Relaxed structures: Pb5Cd2Se2Te5

In Pb5Cd2Se2Te5, every Cd atom was replaced by Mg, Zn or Hg. Each began in the structure of Pb5Cd2Se2Te5, and the atoms and the lattice relaxed within its symmetry.

Pb5Cd2Se2Te5 (R3m), relaxed in PBEsol (VASP):
{"group": "R3m", "cell": {"a": 4.405, "c": 75.045}, "sites": [["Cd", "3a", 0, 0, 0.4985], ["Cd", "3a", 0, 0, 0.927], ["Pb", "3a", 0, 0, 0.0716], ["Pb", "3a", 0, 0, 0.2126], ["Pb", "3a", 0, 0, 0.3595], ["Pb", "3a", 0, 0, 0.6414], ["Pb", "3a", 0, 0, 0.7898], ["Se", "3a", 0, 0, 0.146], ["Se", "3a", 0, 0, 0.7154], ["Te", "3a", 0, 0, 0.0004], ["Te", "3a", 0, 0, 0.282], ["Te", "3a", 0, 0, 0.4306], ["Te", "3a", 0, 0, 0.5719], ["Te", "3a", 0, 0, 0.8533]]}

Pb5Mg2Se2Te5 (R3m), relaxed in PBEsol (VASP):
{"group": "R3m", "cell": {"a": 4.373, "c": 75.387}, "sites": [["Mg", "3a", 0, 0, 0.4982], ["Mg", "3a", 0, 0, 0.9266], ["Pb", "3a", 0, 0, 0.0715], ["Pb", "3a", 0, 0, 0.2125], ["Pb", "3a", 0, 0, 0.3592], ["Pb", "3a", 0, 0, 0.641], ["Pb", "3a", 0, 0, 0.7899], ["Se", "3a", 0, 0, 0.1472], ["Se", "3a", 0, 0, 0.7156], ["Te", "3a", 0, 0, 0.0003], ["Te", "3a", 0, 0, 0.2814], ["Te", "3a", 0, 0, 0.4309], ["Te", "3a", 0, 0, 0.5725], ["Te", "3a", 0, 0, 0.8531]]}

Pb5Zn2Se2Te5 (R3m), unstable to distortion according to a learned potential, relaxed in PBEsol (VASP):
{"group": "R3m", "cell": {"a": 4.317, "c": 74.829}, "sites": [["Pb", "3a", 0, 0, 0.2078], ["Pb", "3a", 0, 0, 0.3602], ["Pb", "3a", 0, 0, 0.6408], ["Pb", "3a", 0, 0, 0.787], ["Pb", "3a", 0, 0, 0.9273], ["Se", "3a", 0, 0, 0.2852], ["Se", "3a", 0, 0, 0.8521], ["Te", "3a", 0, 0, 0.0014], ["Te", "3a", 0, 0, 0.1484], ["Te", "3a", 0, 0, 0.4278], ["Te", "3a", 0, 0, 0.5686], ["Te", "3a", 0, 0, 0.7216], ["Zn", "3a", 0, 0, 0.073], ["Zn", "3a", 0, 0, 0.499]]}

Pb5Hg2Se2Te5 (R3m), unstable to distortion according to a learned potential, relaxed in PBEsol (VASP):
{"group": "R3m", "cell": {"a": 4.425, "c": 74.587}, "sites": [["Hg", "3a", 0, 0, 0.0729], ["Hg", "3a", 0, 0, 0.501], ["Pb", "3a", 0, 0, 0.2099], ["Pb", "3a", 0, 0, 0.3585], ["Pb", "3a", 0, 0, 0.6404], ["Pb", "3a", 0, 0, 0.7873], ["Pb", "3a", 0, 0, 0.9281], ["Se", "3a", 0, 0, 0.2848], ["Se", "3a", 0, 0, 0.8547], ["Te", "3a", 0, 0, 0.1464], ["Te", "3a", 0, 0, 0.4288], ["Te", "3a", 0, 0, 0.5696], ["Te", "3a", 0, 0, 0.7179], ["Te", "3a", 0, 0, 0.9997]]}

Pb5Zn2Se2Te5 (R3m), held on the lattice of Pb5Cd2Se2Te5, relaxed in r2SCAN (VASP):
{"group": "R3m", "cell": {"a": 4.458, "c": 76.273}, "sites": [["Pb", "3a", 0, 0, 0.0737], ["Pb", "3a", 0, 0, 0.2142], ["Pb", "3a", 0, 0, 0.3606], ["Pb", "3a", 0, 0, 0.6416], ["Pb", "3a", 0, 0, 0.7927], ["Se", "3a", 0, 0, 0.145], ["Se", "3a", 0, 0, 0.7129], ["Te", "3a", 0, 0, 0.2773], ["Te", "3a", 0, 0, 0.4295], ["Te", "3a", 0, 0, 0.5702], ["Te", "3a", 0, 0, 0.8499], ["Te", "3a", 0, 0, 0.9974], ["Zn", "3a", 0, 0, 0.5042], ["Zn", "3a", 0, 0, 0.931]]}

Pb5Zn2Se2Te5 (R3m), held on the lattice of Pb5Cd2Se2Te5, relaxed in PBEsol (VASP):
{"group": "R3m", "cell": {"a": 4.405, "c": 75.049}, "sites": [["Pb", "3a", 0, 0, 0.2074], ["Pb", "3a", 0, 0, 0.3594], ["Pb", "3a", 0, 0, 0.6401], ["Pb", "3a", 0, 0, 0.7864], ["Pb", "3a", 0, 0, 0.9268], ["Se", "3a", 0, 0, 0.2862], ["Se", "3a", 0, 0, 0.8534], ["Te", "3a", 0, 0, 0.002], ["Te", "3a", 0, 0, 0.1492], ["Te", "3a", 0, 0, 0.4287], ["Te", "3a", 0, 0, 0.5695], ["Te", "3a", 0, 0, 0.7223], ["Zn", "3a", 0, 0, 0.0712], ["Zn", "3a", 0, 0, 0.4975]]}
